Relaxed structures: WMoO6

In WMoO6, every W atom was replaced by Cr or Te. Each began in the structure of WMoO6, and the atoms and the lattice relaxed within its symmetry.

WMoO6 (P4mm), relaxed in PBE+U (GPAW):
{"group": "P4mm", "cell": {"a": 5.312, "c": 4.094}, "sites": [["Mo", "1b", 0.5, 0.5, 0.9196], ["O", "1a", 0, 0, 0.5013], ["O", "1b", 0.5, 0.5, 0.5042], ["O", "4d", 0.2506, 0.2506, 0.9998], ["W", "1a", 0, 0, 0.0757]]}

CrMoO6 (P4mm), unstable to distortion according to a learned potential, relaxed in PBE (VASP) (doubtful):
{"group": "P4mm", "cell": {"a": 5.079, "c": 4.581}, "sites": [["Cr", "1a", 0, 0, 0.0986], ["Mo", "1b", 0.5, 0.5, 0.9099], ["O", "1a", 0, 0, 0.442], ["O", "1b", 0.5, 0.5, 0.5389], ["O", "4d", 0.2428, 0.2428, 0.0026]]}

CrMoO6 (P4mm), unstable to distortion according to a learned potential, relaxed in PBE+U (GPAW):
{"group": "P4mm", "cell": {"a": 5.074, "c": 4.636}, "sites": [["Cr", "1a", 0, 0, 0.0985], ["Mo", "1b", 0.5, 0.5, 0.9098], ["O", "1a", 0, 0, 0.4366], ["O", "1b", 0.5, 0.5, 0.5458], ["O", "4d", 0.2431, 0.2431, 0.0023]]}

CrMoO6 (P4mm), unstable to distortion according to a learned potential, relaxed in r2SCAN (VASP):
{"group": "P4mm", "cell": {"a": 5.069, "c": 4.253}, "sites": [["Cr", "1a", 0, 0, 0.0991], ["Mo", "1b", 0.5, 0.5, 0.9121], ["O", "1a", 0, 0, 0.4704], ["O", "1b", 0.5, 0.5, 0.5119], ["O", "4d", 0.2426, 0.2426, 0.0016]]}

TeMoO6 (P4mm), unstable to distortion according to a learned potential, relaxed in PBE+U (GPAW):
{"group": "P4mm", "cell": {"a": 5.352, "c": 3.877}, "sites": [["Mo", "1b", 0.5, 0.5, 0.9455], ["O", "1a", 0, 0, 0.5064], ["O", "1b", 0.5, 0.5, 0.5052], ["O", "4d", 0.2515, 0.2515, 0.009], ["Te", "1a", 0, 0, 0.0071]]}

TeMoO6 (P4mm), unstable to distortion according to a learned potential, relaxed in r2SCAN (VASP):
{"group": "P4mm", "cell": {"a": 5.313, "c": 3.836}, "sites": [["Mo", "1b", 0.5, 0.5, 0.9481], ["O", "1a", 0, 0, 0.5076], ["O", "1b", 0.5, 0.5, 0.502], ["O", "4d", 0.2506, 0.2506, 0.0084], ["Te", "1a", 0, 0, 0.0086]]}

TeMoO6 (P4mm), held on the lattice of WMoO6, relaxed in PBE (VASP) (doubtful):
{"group": "P4mm", "cell": {"a": 5.331, "c": 4.066}, "sites": [["Mo", "1b", 0.5, 0.5, 0.9308], ["O", "1a", 0, 0, 0.506], ["O", "1b", 0.5, 0.5, 0.5108], ["O", "4d", 0.2526, 0.2526, 0.0083], ["Te", "1a", 0, 0, 0.0191]]}

TeMoO6 (P4mm), held on the lattice of WMoO6, relaxed in PBE+U (GPAW):
{"group": "P4mm", "cell": {"a": 5.312, "c": 4.094}, "sites": [["Mo", "1b", 0.5, 0.5, 0.9257], ["O", "1a", 0, 0, 0.5048], ["O", "1b", 0.5, 0.5, 0.5119], ["O", "4d", 0.252, 0.252, 0.0043], ["Te", "1a", 0, 0, 0.0403]]}

TeMoO6 (P4mm), held on the lattice of WMoO6, relaxed in r2SCAN (VASP):
{"group": "P4mm", "cell": {"a": 5.296, "c": 4.013}, "sites": [["Mo", "1b", 0.5, 0.5, 0.9338], ["O", "1a", 0, 0, 0.507], ["O", "1b", 0.5, 0.5, 0.5102], ["O", "4d", 0.2512, 0.2512, 0.0081], ["Te", "1a", 0, 0, 0.0168]]}
